Relaxed structures: Sr3ZrFe2O9

One point defect at a time was put into Sr3ZrFe2O9: O vacancy (next to 1 Fe and 1 Zr); Fe vacancy; Sr vacancy (site 1 of 2). The perfect cell has 45 atoms. Its lattice was held, and the atoms relaxed.

Sr3ZrFe2O9 (P-3m1), spin-polarized, relaxed in r2SCAN:
{"group": "P-3m1", "cell": {"a": 5.554, "c": 6.831}, "sites": [["Fe", "2d", "1/3", "2/3", 0.1609], ["O", "3e", 0, 0.5, 0], ["O", "6i", 0.1725, 0.3449, 0.3225], ["Sr", "1a", 0, 0, 0], ["Sr", "2d", "1/3", "2/3", 0.6801], ["Zr", "1b", 0, 0, 0.5]]}

Sr3ZrFe2O9 (P-3m1), spin-polarized, relaxed in PBEsol (doubtful):
{"group": "P-3m1", "cell": {"a": 5.468, "c": 6.739}, "sites": [["Fe", "2d", "1/3", "2/3", 0.1568], ["O", "3e", 0, 0.5, 0], ["O", "6i", 0.1742, 0.3484, 0.3209], ["Sr", "1a", 0, 0, 0], ["Sr", "2d", "1/3", "2/3", 0.681], ["Zr", "1b", 0, 0, 0.5]]}

A neutral O vacancy (next to 1 Fe and 1 Zr) in Sr3ZrFe2O9 (P-3m1), 45-atom cell, spin-polarized, relaxed in r2SCAN:
44
Lattice="5.5541 0 6.8313 -2.7771 4.81 6.8313 -2.7771 -4.81 6.8313" pbc="T T T"
Zr 0.01 0.023 3.405
O -0.096 1.805 4.496
O -1.458 -0.781 4.627
O 1.503 -0.704 4.568
O -1.419 2.606 6.586
O -1.412 -2.315 6.833
O 1.358 -2.332 6.817
Sr 0.01 0.006 6.817
O 2.782 -0.014 6.792
Sr 5.502 0.021 6.884
Fe -0.033 -3.163 7.887
Fe -2.847 1.543 8.019
Fe 2.809 1.596 7.969
O 4.151 0.713 8.945
O -1.272 0.912 8.853
Sr -0.087 3.2 8.935
O -1.345 -4.04 8.974
Sr -2.747 -1.636 8.954
Sr 2.74 -1.539 9.033
O 0.028 -1.703 9.141
O 1.473 0.78 9.071
O -2.745 3.086 9.112
Zr -0.033 0.022 10.219
O -1.621 -0.744 11.324
Sr -0.014 -3.162 11.511
O 2.788 -3.245 11.476
O 1.361 -0.838 11.495
Sr 2.704 1.512 11.503
Sr -2.767 1.732 11.466
O -0.021 1.672 11.472
O 1.594 3.843 11.627
Fe -2.741 -1.59 12.562
Fe 2.754 -1.614 12.561
Fe 0.011 3.226 12.585
O -2.888 0.016 13.435
Sr -0.009 0.015 13.598
O -1.355 -2.357 13.677
O 1.39 -2.383 13.675
O 2.718 0.077 13.728
O 1.31 2.271 13.906
O -1.382 0.686 15.752
O 0.161 -1.765 16.068
O 1.664 0.592 16.266
Zr -0.094 -0.002 17.018

A neutral O vacancy (next to 1 Fe and 1 Zr) in Sr3ZrFe2O9 (P-3m1), 45-atom cell, spin-polarized, relaxed in PBEsol (doubtful):
44
Lattice="5.4678 0 6.7393 -2.7339 4.7352 6.7393 -2.7339 -4.7352 6.7393" pbc="T T T"
Zr 0.005 0.026 3.374
O 1.493 -0.729 4.548
O -0.112 1.765 4.491
O -1.438 -0.807 4.579
O -1.445 2.522 6.57
O -1.393 -2.303 6.741
O 1.318 -2.336 6.721
Sr 0.022 0.005 6.73
O 2.736 0.008 6.748
Sr 5.407 0.028 6.809
Fe -0.037 -3.123 7.751
Fe -2.765 1.551 7.822
Fe 2.764 1.563 7.826
O -1.271 0.885 8.743
Sr -2.7 -1.602 8.82
O -1.306 -3.922 8.889
O 0.014 -1.665 8.92
Sr 2.721 -1.539 8.93
O 1.478 0.802 8.931
O 4.061 0.776 8.872
Sr -0.057 3.152 8.853
O -2.719 3.081 8.959
Zr -0.019 0.008 10.08
O -1.593 -0.735 11.191
O 1.363 -0.884 11.302
Sr 2.662 1.478 11.32
O -0.01 1.64 11.315
Sr -2.706 1.696 11.296
O 2.801 -3.176 11.355
Sr -0.002 -3.142 11.362
O 1.544 3.806 11.456
Fe -2.71 -1.572 12.438
Fe 2.722 -1.591 12.428
Fe 0.016 3.153 12.465
O -2.823 0.042 13.355
Sr -0.01 -0.017 13.439
O 1.352 -2.373 13.484
O -1.326 -2.349 13.517
O 2.678 0 13.463
O 1.265 2.272 13.632
O -1.375 0.753 15.6
O 0.095 -1.707 15.748
O 1.61 0.646 15.915
Zr -0.071 0.006 16.794

A neutral Fe vacancy in Sr3ZrFe2O9 (P-3m1), 45-atom cell, spin-polarized, relaxed in r2SCAN:
{"group": "R3", "cell": {"a": 9.62, "c": 20.494}, "sites": [["Fe", "3a", 0, 0, 0.3855], ["Fe", "3a", 0, 0, 0.7218], ["Fe", "9b", 0.0033, 0.3366, 0.9452], ["O", "9b", 0.0009, 0.1626, 0.6693], ["O", "9b", 0.0016, 0.8239, 0.1105], ["O", "9b", 0.003, 0.4882, 0.2278], ["O", "9b", 0.005, 0.8467, 0.4395], ["O", "9b", 0.0051, 0.1924, 0.9941], ["O", "9b", 0.0073, 0.1653, 0.3329], ["O", "9b", 0.1593, 0.1505, 0.7751], ["O", "9b", 0.16, 0.3382, 0.8919], ["O", "9b", 0.168, 0.3401, 0.2284], ["Sr", "3a", 0, 0, 0.2151], ["Sr", "3a", 0, 0, 0.5635], ["Sr", "3a", 0, 0, 0.902], ["Sr", "9b", 0, 0.6717, 0.0023], ["Sr", "9b", 0.0189, 0.3511, 0.7704], ["Zr", "9b", 0.0018, 0.6629, 0.166]]}

A neutral Fe vacancy in Sr3ZrFe2O9 (P-3m1), 45-atom cell, spin-polarized, relaxed in PBEsol:
{"group": "R3", "cell": {"a": 9.47, "c": 20.218}, "sites": [["Fe", "3a", 0, 0, 0.3855], ["Fe", "3a", 0, 0, 0.721], ["Fe", "9b", 0.0016, 0.3316, 0.2803], ["O", "9b", 0.0002, 0.8255, 0.1099], ["O", "9b", 0.0009, 0.1874, 0.9959], ["O", "9b", 0.0027, 0.4874, 0.2277], ["O", "9b", 0.0039, 0.1639, 0.3331], ["O", "9b", 0.0066, 0.8477, 0.4395], ["O", "9b", 0.1563, 0.1526, 0.7729], ["O", "9b", 0.1576, 0.3341, 0.8932], ["O", "9b", 0.1649, 0.3359, 0.2271], ["O", "9b", 0.1674, 0.0067, 0.6667], ["Sr", "3a", 0, 0, 0.2149], ["Sr", "3a", 0, 0, 0.5619], ["Sr", "3a", 0, 0, 0.9047], ["Sr", "9b", 0.0006, 0.6734, 0.0023], ["Sr", "9b", 0.001, 0.3152, 0.1047], ["Zr", "9b", 0.005, 0.6708, 0.4998]]}

A neutral Sr vacancy (site 1 of 2) in Sr3ZrFe2O9 (P-3m1), 45-atom cell, spin-polarized, relaxed in r2SCAN:
{"group": "R-3", "cell": {"a": 9.62, "c": 20.494}, "sites": [["Fe", "18f", 0.0009, 0.6652, 0.613], ["O", "9e", 0, 0.5, 0], ["O", "18f", 0.0013, 0.8198, 0.8894], ["O", "18f", 0.0025, 0.174, 0.4403], ["O", "18f", 0.0031, 0.8302, 0.226], ["O", "18f", 0.0099, 0.5045, 0.3335], ["Sr", "6c", 0, 0, 0.3322], ["Sr", "18f", 0.0008, 0.3313, 0.8954], ["Zr", "3b", 0, 0, 0.5], ["Zr", "6c", 0, 0, 0.1631]]}

A neutral Sr vacancy (site 1 of 2) in Sr3ZrFe2O9 (P-3m1), 45-atom cell, spin-polarized, relaxed in PBEsol (doubtful):
{"group": "R-3", "cell": {"a": 9.47, "c": 20.218}, "sites": [["Fe", "18f", 0.0012, 0.6691, 0.9472], ["O", "9e", 0, 0.5, 0], ["O", "18f", 0.0009, 0.8196, 0.8909], ["O", "18f", 0.0018, 0.8273, 0.2264], ["O", "18f", 0.0023, 0.1758, 0.4399], ["O", "18f", 0.0101, 0.5051, 0.3333], ["Sr", "6c", 0, 0, 0.3323], ["Sr", "18f", 0.0007, 0.3309, 0.8959], ["Zr", "3b", 0, 0, 0.5], ["Zr", "6c", 0, 0, 0.1632]]}
